Relaxed structures: BaTe

In BaTe, every Te atom was replaced by O, S or Se. Each began in the structure of BaTe, and the atoms and the lattice relaxed within its symmetry.

BaO (Fm-3m), relaxed in rSCAN (GPAW):
{"group": "Fm-3m", "cell": {"a": 5.563}, "sites": [["Ba", "4b", 0, 0, 0.5], ["O", "4a", 0, 0, 0]]}

BaSe (Fm-3m), relaxed in rSCAN (GPAW):
{"group": "Fm-3m", "cell": {"a": 6.659}, "sites": [["Ba", "4b", 0, 0, 0.5], ["Se", "4a", 0, 0, 0]]}

BaSe (Fm-3m), held on the lattice of BaTe, relaxed in PBE (VASP):
{"group": "Fm-3m", "cell": {"a": 7.064}, "sites": [["Ba", "4b", 0, 0, 0.5], ["Se", "4a", 0, 0, 0]]}

BaSe (Fm-3m), held on the lattice of BaTe, relaxed in rSCAN (GPAW):
{"group": "Fm-3m", "cell": {"a": 7.077}, "sites": [["Ba", "4b", 0, 0, 0.5], ["Se", "4a", 0, 0, 0]]}
